Relaxed structures: La3Cr2N6

Films of La3Cr2N6 with (101) faces were cut to different thicknesses. Each has the bulk's composition, and bare surfaces. The in-plane lattice was held at the bulk's, and all atoms relaxed.

La3Cr2N6 (I4/mmm), spin-polarized, relaxed in PBEsol:
{"group": "I4/mmm", "cell": {"a": 3.805, "c": 19.766}, "sites": [["Cr", "4e", 0, 0, 0.3977], ["La", "2a", 0, 0, 0], ["La", "4e", 0, 0, 0.1787], ["N", "4e", 0, 0, 0.3072], ["N", "8g", 0, 0.5, 0.0871]]}

La3Cr2N6 (I4/mmm), spin-polarized, relaxed in r2SCAN (doubtful):
{"group": "I4/mmm", "cell": {"a": 3.851, "c": 20.055}, "sites": [["Cr", "4e", 0, 0, 0.3977], ["La", "2a", 0, 0, 0], ["La", "4e", 0, 0, 0.1798], ["N", "4e", 0, 0, 0.3065], ["N", "8g", 0, 0.5, 0.0864]]}

The (101) surface of La3Cr2N6 (I4/mmm), 3.7 Å film, spin-polarized, relaxed in PBEsol:
11
Lattice="3.8049 0 0 -1.9025 10.063 0 0 0 16.0842" pbc="T T F"
N 0 1.362 6.542
Cr 1.902 1.636 6.84
La 1.902 5.744 7.344
N 1.902 3.355 7.355
N 0 7.734 7.61
La 1.902 9.347 8.042
N 1.902 0.898 8.474
La 0 2.888 8.74
N 0 5.277 8.729
Cr 0 6.996 9.244
N 1.902 7.27 9.543

The (101) surface of La3Cr2N6 (I4/mmm), 3.7 Å film, spin-polarized, relaxed in r2SCAN:
11
Lattice="3.8509 0 0 -1.9254 10.2107 0 0 0 16.0842" pbc="T T F"
N 0 1.392 6.532
Cr 1.925 1.654 6.835
La 1.925 5.808 7.342
N 1.925 3.393 7.373
N 0 7.862 7.617
La 1.925 9.485 8.042
N 1.925 0.897 8.467
La 0 2.95 8.742
N 0 5.365 8.711
Cr 0 7.104 9.249
N 1.925 7.366 9.552

The (101) surface of La3Cr2N6 (I4/mmm), 7.5 Å film, spin-polarized, relaxed in PBEsol:
22
Lattice="3.8049 0 0 -1.9025 10.063 0 0 0 19.8183" pbc="T T F"
N 0 1.377 6.39
Cr 1.902 1.749 6.705
N 1.902 3.371 7.111
La 1.902 5.94 7.501
N 0 7.567 7.628
La 1.902 9.41 7.989
N 1.902 0.966 8.315
La 0 2.808 8.797
N 0 5.244 9.186
Cr 0 7.117 9.534
N 1.902 7.383 9.58
N 0 0.533 10.238
Cr 1.902 0.799 10.284
N 1.902 2.672 10.632
La 1.902 5.109 11.021
N 0 6.95 11.503
La 1.902 8.57 11.829
N 1.902 0.35 12.19
La 0 1.976 12.318
N 0 4.545 12.708
Cr 0 6.167 13.113
N 1.902 6.539 13.428

The (101) surface of La3Cr2N6 (I4/mmm), 7.5 Å film, spin-polarized, relaxed in r2SCAN (doubtful):
22
Lattice="3.8509 0 0 -1.9254 10.2107 0 0 0 19.8183" pbc="T T F"
N 0 1.436 6.296
Cr 1.925 1.827 6.608
N 1.925 3.44 7.087
La 1.925 6.001 7.453
N 0 7.661 7.58
La 1.925 9.607 7.902
N 1.925 0.934 8.206
La 0 2.836 8.766
N 0 5.323 9.153
Cr 0 7.21 9.441
N 1.925 7.485 9.6
N 0 0.548 10.218
Cr 1.925 0.823 10.378
N 1.925 2.709 10.665
La 1.925 5.196 11.052
N 0 7.098 11.612
La 1.925 8.637 11.916
N 1.925 0.371 12.238
La 0 2.032 12.366
N 0 4.592 12.731
Cr 0 6.205 13.21
N 1.925 6.596 13.522

The (101) surface of La3Cr2N6 (I4/mmm), 11.2 Å film, spin-polarized, relaxed in PBEsol:
33
Lattice="3.8049 0 0 -1.9025 10.063 0 0 0 23.5525" pbc="T T F"
N 0 1.382 6.381
Cr 1.902 1.754 6.716
N 1.902 3.376 7.124
La 1.902 5.918 7.506
N 0 7.59 7.636
La 1.902 9.404 7.966
N 1.902 0.972 8.307
La 0 2.815 8.835
N 0 5.247 9.171
Cr 0 7.077 9.523
N 1.902 7.323 9.552
N 0 0.54 10.173
Cr 1.902 0.82 10.293
N 1.902 2.671 10.625
La 1.902 5.152 11.123
N 0 6.928 11.462
La 1.902 8.632 11.776
N 1.902 0.273 12.09
La 0 2.048 12.43
N 0 4.53 12.927
Cr 0 6.381 13.259
N 1.902 6.661 13.38
Cr 1.902 0.123 14.029
N 1.902 9.94 14.001
N 1.902 1.954 14.382
La 1.902 4.385 14.717
N 0 6.228 15.245
La 1.902 7.86 15.587
N 0 9.673 15.917
La 0 1.283 16.046
N 0 3.825 16.428
Cr 0 5.446 16.836
N 1.902 5.819 17.172

The (101) surface of La3Cr2N6 (I4/mmm), 11.2 Å film, spin-polarized, relaxed in r2SCAN (doubtful):
33
Lattice="3.8509 0 0 -1.9254 10.2107 0 0 0 23.5525" pbc="T T F"
N 0 1.387 6.258
Cr 1.925 1.785 6.623
N 1.925 3.398 7.035
La 1.925 5.989 7.442
N 0 7.676 7.553
La 1.925 9.54 7.842
N 1.925 0.965 8.161
La 0 2.855 8.786
N 0 5.285 9.123
Cr 0 7.169 9.448
N 1.925 7.404 9.532
N 0 0.489 10.05
Cr 1.925 0.837 10.317
N 1.925 2.714 10.605
La 1.925 5.206 11.093
N 0 7.04 11.507
La 1.925 8.759 11.776
N 1.925 0.266 12.045
La 0 2.1 12.459
N 0 4.592 12.948
Cr 0 6.469 13.236
N 1.925 6.818 13.502
N 1.925 10.113 14.021
Cr 1.925 0.137 14.105
N 1.925 2.021 14.43
La 1.925 4.451 14.766
N 0 6.342 15.391
La 1.925 7.977 15.711
N 0 9.841 16
La 0 1.317 16.11
N 0 3.908 16.517
Cr 0 5.522 16.929
N 1.925 5.92 17.294
